Crystal record: Ge4S3Se (Pmm2)

This crystal was modelled from Pb4S3Se (Pmm2; itself made from PbS by substitution) by replacing Pb by Ge.

r2SCAN+rVV10: meta-GGA DFT (VASP), gave the structure
HSE06: hybrid DFT (VASP), at the r2SCAN+rVV10 geometry
rev-vdW-DF2: plane-wave DFT (VASP), relaxed for itself
TASK: meta-GGA DFT (VASP), at the r2SCAN+rVV10 geometry

Computing times, on virtual CPUs of a shared AMD EPYC server
Method | k-points | One run
r2SCAN+rVV10 (VASP) | 7×7×3 | 3 min on 4 CPUs
rev-vdW-DF2 (VASP) | 7×7×3 | 2 min on 2 CPUs
revTPSS (VASP) | 7×7×3 | 14 min on 1 CPU
TASK (VASP) | 7×7×3 | 6.2 min on 1 CPU
HSE06 (VASP) | 4×4×2 | 12 min on 16 CPUs
One run is the wall time to compute the 8-atom cell from scratch, at fixed geometry with those k-points, plus any analysis of its bands, orbitals and charges, which differs between methods.

A machine-learned potential finds that this structure, once disturbed, distorts and gains at least 30 meV per atom. The formation energy's elemental references include the S8 molecule. TASK is a meta-GGA for band gaps, whose exchange depends strongly on the kinetic energy density, with LDA correlation.

Property | r2SCAN+rVV10 | HSE06 | rev-vdW-DF2 | TASK
Band gap (eV) | 0.52 | 0.83 | 0.44 | 0.90
Formation energy (eV/atom) | −0.228 | n/a | −0.316 | n/a
Volume per atom (Å³) | 20.68 | n/a | 20.92 | n/a
Harmonic-mean electron mass (m_e) | 0.274 | n/a | 0.255 | n/a

In r2SCAN+rVV10 the gap is indirect; the valence edge is mainly Se p, Ge s and S p; the conduction edge is mainly Ge p.

The crystal is orthorhombic (Pmm2). Its primitive cell in extended XYZ format, in Å:
8
Lattice="3.8929 0 0 0 3.8868 0 0 0 10.9363" pbc="T T T"
S 1.946 0 1.567
S 1.946 1.943 9.338
S 0 0 7.102
Se 0 1.943 3.934
Ge 1.946 0 3.927
Ge 1.946 1.943 6.99
Ge 0 0 9.447
Ge 0 1.943 1.439